Relaxed structures: La2Pd5Zn2

In La2Pd5Zn2, one La atom in 8 (16-fold site) was replaced by Sr, Ba or Ce. All runs used one cell of 36 atoms, in which the atoms and the lattice relaxed.

La2Pd5Zn2 (P4/mmm), relaxed in r2SCAN (our DFT code):
{"group": "P4/mmm", "cell": {"a": 4.264, "c": 9.348}, "sites": [["La", "1a", 0, 0, 0], ["La", "1b", 0, 0, 0.5], ["Pd", "1c", 0.5, 0.5, 0], ["Pd", "4i", 0, 0.5, 0.2245], ["Zn", "2h", 0.5, 0.5, 0.3656]]}

La2Pd5Zn2 (P4/mmm), relaxed in PBEsol (our DFT code):
{"group": "P4/mmm", "cell": {"a": 4.199, "c": 9.316}, "sites": [["La", "1c", 0.5, 0.5, 0], ["La", "1d", 0.5, 0.5, 0.5], ["Pd", "1a", 0, 0, 0], ["Pd", "4i", 0, 0.5, 0.2229], ["Zn", "2g", 0, 0, 0.3679]]}

La2Pd5Zn2 (P4/mmm), relaxed in SG4 (VASP):
{"group": "P4/mmm", "cell": {"a": 4.195, "c": 9.33}, "sites": [["La", "1a", 0, 0, 0], ["La", "1b", 0, 0, 0.5], ["Pd", "1c", 0.5, 0.5, 0], ["Pd", "4i", 0, 0.5, 0.222], ["Zn", "2h", 0.5, 0.5, 0.3679]]}

La2Pd5Zn2 (P4/mmm), relaxed in HSE06 (our DFT code):
{"group": "P4/mmm", "cell": {"a": 4.272, "c": 9.405}, "sites": [["La", "1a", 0, 0, 0], ["La", "1b", 0, 0, 0.5], ["Pd", "1c", 0.5, 0.5, 0], ["Pd", "4i", 0, 0.5, 0.2229], ["Zn", "2h", 0.5, 0.5, 0.3638]]}

Sr substituting for La (16-fold site) in La2Pd5Zn2 (P4/mmm), 1 in 8, relaxed in r2SCAN (our DFT code):
{"group": "I4/mmm", "cell": {"a": 8.522, "c": 18.743}, "sites": [["La", "2b", 0, 0, 0.5], ["La", "4c", 0, 0.5, 0], ["La", "4d", 0, 0.5, 0.25], ["La", "4e", 0, 0, 0.249], ["Pd", "8f", 0.25, 0.25, 0.25], ["Pd", "16n", 0, 0.2492, 0.362], ["Pd", "16n", 0, 0.2521, 0.1382], ["Sr", "2a", 0, 0, 0], ["Zn", "16m", 0.2499, 0.2499, 0.4328]]}

Sr substituting for La (16-fold site) in La2Pd5Zn2 (P4/mmm), 1 in 8, relaxed in PBEsol (our DFT code):
{"group": "I4/mmm", "cell": {"a": 8.399, "c": 18.663}, "sites": [["La", "2b", 0, 0, 0.5], ["La", "4c", 0, 0.5, 0], ["La", "4d", 0, 0.5, 0.25], ["La", "4e", 0, 0, 0.2491], ["Pd", "8f", 0.25, 0.25, 0.25], ["Pd", "16n", 0, 0.2492, 0.3612], ["Pd", "16n", 0, 0.252, 0.139], ["Sr", "2a", 0, 0, 0], ["Zn", "16m", 0.2499, 0.2499, 0.4338]]}

Sr substituting for La (16-fold site) in La2Pd5Zn2 (P4/mmm), 1 in 8, relaxed in SG4 (VASP):
{"group": "I4/mmm", "cell": {"a": 8.393, "c": 18.686}, "sites": [["La", "2b", 0, 0, 0.5], ["La", "4c", 0, 0.5, 0], ["La", "4d", 0, 0.5, 0.25], ["La", "4e", 0, 0, 0.2489], ["Pd", "8f", 0.25, 0.25, 0.25], ["Pd", "16n", 0, 0.2491, 0.3607], ["Pd", "16n", 0, 0.2523, 0.1395], ["Sr", "2a", 0, 0, 0], ["Zn", "16m", 0.2498, 0.2498, 0.4337]]}

Sr substituting for La (16-fold site) in La2Pd5Zn2 (P4/mmm), 1 in 8, relaxed in HSE06 (our DFT code):
{"group": "I4/mmm", "cell": {"a": 8.544, "c": 18.852}, "sites": [["La", "2b", 0, 0, 0.5], ["La", "4c", 0, 0.5, 0], ["La", "4d", 0, 0.5, 0.25], ["La", "4e", 0, 0, 0.2489], ["Pd", "8f", 0.25, 0.25, 0.25], ["Pd", "16n", 0, 0.2493, 0.3611], ["Pd", "16n", 0, 0.2523, 0.139], ["Sr", "2a", 0, 0, 0], ["Zn", "16m", 0.2495, 0.2495, 0.4318]]}

Ba substituting for La (16-fold site) in La2Pd5Zn2 (P4/mmm), 1 in 8, relaxed in r2SCAN (our DFT code):
{"group": "I4/mmm", "cell": {"a": 8.571, "c": 18.698}, "sites": [["Ba", "2a", 0, 0, 0], ["La", "2b", 0, 0, 0.5], ["La", "4c", 0, 0.5, 0], ["La", "4d", 0, 0.5, 0.25], ["La", "4e", 0, 0, 0.2479], ["Pd", "8f", 0.25, 0.25, 0.25], ["Pd", "16n", 0, 0.2484, 0.361], ["Pd", "16n", 0, 0.2565, 0.1385], ["Zn", "16m", 0.2475, 0.2475, 0.4318]]}

Ba substituting for La (16-fold site) in La2Pd5Zn2 (P4/mmm), 1 in 8, relaxed in PBEsol (our DFT code):
{"group": "I4/mmm", "cell": {"a": 8.437, "c": 18.638}, "sites": [["Ba", "2a", 0, 0, 0], ["La", "2b", 0, 0, 0.5], ["La", "4c", 0, 0.5, 0], ["La", "4d", 0, 0.5, 0.25], ["La", "4e", 0, 0, 0.2481], ["Pd", "8f", 0.25, 0.25, 0.25], ["Pd", "16n", 0, 0.2486, 0.3603], ["Pd", "16n", 0, 0.2555, 0.1393], ["Zn", "16m", 0.2477, 0.2477, 0.4331]]}

Ba substituting for La (16-fold site) in La2Pd5Zn2 (P4/mmm), 1 in 8, relaxed in SG4 (VASP):
{"group": "I4/mmm", "cell": {"a": 8.428, "c": 18.66}, "sites": [["Ba", "2a", 0, 0, 0], ["La", "2b", 0, 0, 0.5], ["La", "4c", 0, 0.5, 0], ["La", "4d", 0, 0.5, 0.25], ["La", "4e", 0, 0, 0.2482], ["Pd", "8f", 0.25, 0.25, 0.25], ["Pd", "16n", 0, 0.2487, 0.3599], ["Pd", "16n", 0, 0.2553, 0.1397], ["Zn", "16m", 0.2477, 0.2477, 0.4331]]}

Ba substituting for La (16-fold site) in La2Pd5Zn2 (P4/mmm), 1 in 8, relaxed in HSE06 (our DFT code):
{"group": "I4/mmm", "cell": {"a": 8.592, "c": 18.807}, "sites": [["Ba", "2a", 0, 0, 0], ["La", "2b", 0, 0, 0.5], ["La", "4c", 0, 0.5, 0], ["La", "4d", 0, 0.5, 0.25], ["La", "4e", 0, 0, 0.2481], ["Pd", "8f", 0.25, 0.25, 0.25], ["Pd", "16n", 0, 0.2486, 0.3601], ["Pd", "16n", 0, 0.2565, 0.1393], ["Zn", "16m", 0.2472, 0.2472, 0.4309]]}
